Crystal record: Co4LiGaGe2 (P4/nmm)

Co4LiGaGe2 was built from Co2GaGe (Fm-3m) by making a 2 + 2 superlattice of Ga and Li (001) planes (on the ordered crystal's own axes).

Structure relaxed by PBEsol in the program VASP. Relaxed separately: the machine-learned potential PET-OMat-S and r2SCAN (GPAW).

Computing times, on virtual CPUs of a shared Intel Xeon server
Method | k-points | One run
PBEsol (VASP) | 8×8×3 | not given
r2SCAN (GPAW) | 8×8×3 | 17 min on 8 CPUs
PET-OMat-S | n/a | under 1 s on 1 CPU
PBEsol+DMFT (w2dynamics) | 10×10×4 | not given
One run is the wall time to compute the 16-atom cell from scratch, at fixed geometry with those k-points, plus any analysis of its bands, orbitals and charges, which differs between methods. DMFT's k-points and times are for primitive cells, which can have fewer atoms, and one run covers its bands and all the iterations of its loop.

The density of states is a broadened average over interpolated bands, and can be 20% or more from the value at the Fermi level itself. Bulk Co4LiGaGe2 (2 + 2 superlattice) was computed with parallel spins. At its relaxed geometry under PBEsol, one antiparallel start ends within 15 meV per magnetic atom, so the true order is left open.

The crystal is tetragonal (P4/nmm). Its primitive cell in extended XYZ format, in Å:
16
Lattice="0 -3.9967 0 -3.9967 0 0 0 0 -11.1036" pbc="T T T"
Co -1.998 0 -9.716
Co -1.998 0 -4.164
Co 0 -1.998 -1.389
Co 0 -1.998 -6.939
Co 0 -1.998 -9.716
Co 0 -1.998 -4.164
Co -1.998 0 -1.389
Co -1.998 0 -6.939
Li 0 0 -11.097
Li -1.998 -1.998 -8.334
Ga 0 0 -5.566
Ga -1.998 -1.998 -2.762
Ge -1.998 -1.998 -11.009
Ge -1.998 -1.998 -5.64
Ge 0 0 -2.688
Ge 0 0 -8.422

At 0 K, PET-OMat-S finds no imaginary vibration in a supercell of 64 atoms.

Formation energy (eV/atom): PBEsol gives −0.275, PET-OMat-S gives −0.215
Spin moment per atom (μB): PBEsol gives 0.05, r2SCAN gives 0.14
Volume per atom (Å³): PBEsol gives 11.09, PET-OMat-S gives 11.57
Bulk modulus (GPa): PET-OMat-S gives 156
Density of states within 0.4 eV of E_F (states/eV per atom): PBEsol gives 0.57, r2SCAN gives 0.42

It has no band gap in PBEsol, and the states at the Fermi level are mainly Co d. Dynamical mean-field theory (PBEsol+DMFT in w2dynamics; U = 7.3 eV and J = 0.88 eV on Co d) describes the paramagnet at 600 K. Such results depend on U and J. The paramagnet is a Fermi liquid. It has a mass enhancement of 1.5 and no large unscreened d moment.